Relaxed structures: Ti3SiO8

One point defect at a time was put into Ti3SiO8: O vacancy (site 3 of 8); O vacancy (site 5 of 8); Ti vacancy (site 1 of 3). The perfect cell has 24 atoms. Its lattice was held, and the atoms relaxed.

Ti3SiO8 (Pm), relaxed in PBEsol:
{"group": "Pm", "cell": {"a": 5.756, "b": 3.656, "c": 8.749, "beta": 91.76}, "sites": [["O", "1a", 0.2181, 0, 0.2185], ["O", "1a", 0.5052, 0, 0.8998], ["O", "1a", 0.7206, 0, 0.2692], ["O", "1a", 0.9638, 0, 0.5896], ["O", "1b", 0.048, 0.5, 0.4231], ["O", "1b", 0.2738, 0.5, 0.7552], ["O", "1b", 0.5077, 0.5, 0.0587], ["O", "1b", 0.7619, 0.5, 0.7784], ["Si", "1b", 0.5132, 0.5, 0.8634], ["Ti", "1a", 0.4871, 0, 0.1257], ["Ti", "1a", 0.9979, 0, 0.3663], ["Ti", "1b", 0.0027, 0.5, 0.652]]}

A neutral O vacancy (site 3 of 8) in Ti3SiO8 (Pm), 24-atom cell, relaxed in PBEsol:
23
Lattice="-5.7555 -3.656 0.0891 5.7555 -3.656 -0.0891 -0.134 3.656 8.7485" pbc="T T T"
O 2.828 -3.606 0.872
O -2.927 -3.706 0.961
Si 2.858 -1.828 1.14
Si -3.112 -1.828 1.42
O -1.416 -5.484 2.036
O 1.427 -1.828 1.951
O -1.581 -1.828 2.15
Ti 0.057 -5.484 3.019
Ti -0.02 -1.828 3.007
O 0.295 -3.678 3.536
O 0.295 0.022 3.536
O -0.38 -1.828 4.992
O -0.337 1.828 4.968
Ti -0.115 -3.658 5.526
Ti -0.115 0.002 5.526
O 1.382 -3.649 6.486
O 1.382 -0.007 6.486
O 4.284 -0.078 6.665
O -1.472 0.078 6.754
Ti 2.788 -0.035 7.648
Ti -2.967 0.035 7.738
O -2.963 -1.828 8.254
O 2.617 -1.828 8.306

A neutral O vacancy (site 5 of 8) in Ti3SiO8 (Pm), 24-atom cell, relaxed in PBEsol:
23
Lattice="-5.7555 -3.656 0.0891 5.7555 -3.656 -0.0891 -0.134 3.656 8.7485" pbc="T T T"
O 2.847 -3.657 0.825
O -2.909 -3.655 0.914
Si 2.805 -1.828 1.147
Si -2.933 -1.828 1.253
O 1.356 -5.484 1.923
O 1.405 -1.828 1.961
O 4.202 -1.828 2.039
O -1.647 -1.828 2.254
Ti -0.04 -1.828 3.029
Ti -0.042 -5.484 3.064
O 0.097 -3.619 3.627
O 0.097 -0.037 3.627
O -0.252 1.828 5.081
Ti -0.073 -3.632 5.534
Ti -0.073 -0.024 5.534
O 1.44 -3.464 6.473
O 1.44 -0.192 6.473
O -1.478 -3.412 6.664
O -1.478 -0.244 6.664
Ti 2.831 0.001 7.594
Ti -2.924 -0.001 7.683
O 2.946 -1.828 8.206
O -3.117 -1.828 8.272

A neutral Ti vacancy (site 1 of 3) in Ti3SiO8 (Pm), 24-atom cell, spin-polarized, relaxed in PBEsol:
23
Lattice="-5.7555 -3.656 0.0891 5.7555 -3.656 -0.0891 -0.134 3.656 8.7485" pbc="T T T"
O -3.192 -4.048 0.725
O 3.39 -3.585 1.305
Si -2.626 -1.499 1.281
Si 3.117 -2.016 1.448
O -1.246 -2.162 1.892
O -1.193 -5.136 2.068
O -3.955 -1.921 2.14
O 1.814 -1.866 2.392
Ti 0.113 -1.903 3.037
Ti 0.263 -5.493 3.053
O 0.119 -0.041 3.458
O 0.524 -3.692 3.671
O -0.645 -1.908 4.837
O -0.369 1.81 4.976
Ti -0.28 -3.692 5.45
Ti -0.427 -0.054 5.452
O -2.047 -3.45 5.834
O -1.984 -0.005 6.448
O 0.882 -0.207 6.51
O 0.859 -3.496 6.841
Ti -3.256 0.244 7.649
O 2.83 -1.814 8.35
O -3.081 -1.607 8.623
